Computed properties of Y3Pd3CdPb2 (Amm2)

Y3Pd3CdPb2 was derived from YPdZn (P-62m) by replacing 33.3% of the Zn by Cd in an ordered pattern, then replacing Zn by Pb.

VASP relaxed the cell in r2SCAN, with PBE PAW potentials (Y_sv, Pd, Cd, Pb_d), a 450 eV cutoff, Gaussian smearing of 0.1 eV. A copy was also relaxed with PBEsol (GPAW) and the machine-learned potential PET-OMat-S.

Computing times, on virtual CPUs of a shared AMD EPYC server
Method | k-points | One run
r2SCAN (VASP) | 5×5×8 | not given
r2SCAN (GPAW) | 5×5×8 | 6 min on 8 CPUs
PBEsol (GPAW) | 5×5×8 | 1.9 min on 6 CPUs
OFR2 (VASP) | 5×5×8 | not given
PET-OMat-S | n/a | under 1 s on 1 CPU
One run is the wall time to compute the 9-atom cell from scratch, at fixed geometry with those k-points, plus any analysis of its bands, orbitals and charges, which differs between methods.

The density of states is a broadened average over interpolated bands, and can be 20% or more from the value at the Fermi level itself.

{"space_group": "Amm2 (No. 38)", "abc_angstrom": [3.746, 13.724, 7.799], "angles": [90, 90, 90], "sites": [["Cd", "2b", 0.5, 0, 0.7317], ["Pb", "4e", 0.5, 0.1343, 0.1309], ["Y", "2a", 0, 0, 0.4114], ["Y", "4d", 0, 0.3044, 0.2945], ["Pd", "2a", 0, 0, 0.0044], ["Pd", "4e", 0.5, 0.3341, 0.0008]]}

At 0 K, PET-OMat-S finds no imaginary vibration in a supercell of 18 atoms.

Formation energy (eV/atom): r2SCAN gives −0.798, PBEsol gives −0.761, PET-OMat-S gives −0.722
Volume per atom (Å³): r2SCAN gives 22.28, PBEsol gives 21.51, PET-OMat-S gives 22.71
Bulk modulus (GPa): PET-OMat-S gives 75
Density of states at E_F (states/eV per atom): r2SCAN gives 0.54, PBEsol gives 0.60

It has no band gap in r2SCAN.